Crystal record: Y3GaAl4O12 (R3)

This crystal was derived from GaAlO3 (R3c; itself made from Al2O3 by substitution) by replacing 75% of the Ga by In in an ordered pattern, then replacing In by Y.

How was it computed?
VASP relaxed the cell in PBEsol, with PBE PAW potentials (O, Al, Ga_d, Y_sv), a 520 eV cutoff, Gaussian smearing of 0.02 eV. A copy was also relaxed with the machine-learned potential SevenNet-l3i5.

Computing times, on virtual CPUs of a shared server
Method | k-points | One run
PBEsol (VASP) | 4×4×4 | 5 min on 1 CPU
SevenNet-l3i5 | n/a | 1.9 s on 1 CPU
One run is the wall time to compute the 20-atom cell from scratch, at fixed geometry with those k-points, plus any analysis of its bands, orbitals and charges, which differs between methods.

Where are the atoms?
data_Y3GaAl4O12
_symmetry_space_group_name_H-M 'R3'
_symmetry_Int_Tables_number 146
_cell_length_a 5.173
_cell_length_b 5.173
_cell_length_c 25.767
_cell_angle_alpha 90
_cell_angle_beta 90
_cell_angle_gamma 120
loop_
_atom_site_label
_atom_site_fract_x
_atom_site_fract_y
_atom_site_fract_z
O1 0.0159 0.4262 0.2956
O2 0.0865 0.3273 0.1303
O3 0.3386 0.2415 0.2142
O4 0.0034 0.6332 0.0479
Al1 0 0 0.1758
Al2 0 0 0.6748
Al3 0 0 0.4233
Al4 0 0 0.9271
Ga1 0 0 0.0684
Y1 0 0 0.5567
Y2 0 0 0.3024
Y3 0 0 0.8074

Al has 6 O at 1.85 to 1.95 Å; Ga has 6 O at 1.98 to 2.20 Å.

What is known of its stability?
At 0 K, SevenNet-l3i5 finds no imaginary vibration at the zone centre.

What does the calculation predict?
Property | PBEsol | SevenNet-l3i5
Band gap (eV) | 3.58 | n/a
Formation energy (eV/atom) | −3.172 | −3.016
Volume per atom (Å³) | 9.95 | 10.33
Bulk modulus (GPa) | n/a | 161
Harmonic-mean electron mass (m_e) | 0.499 | n/a
Harmonic-mean hole mass (m_e) | 1.70 | n/a

In PBEsol the gap is indirect; the valence edge is mainly O p.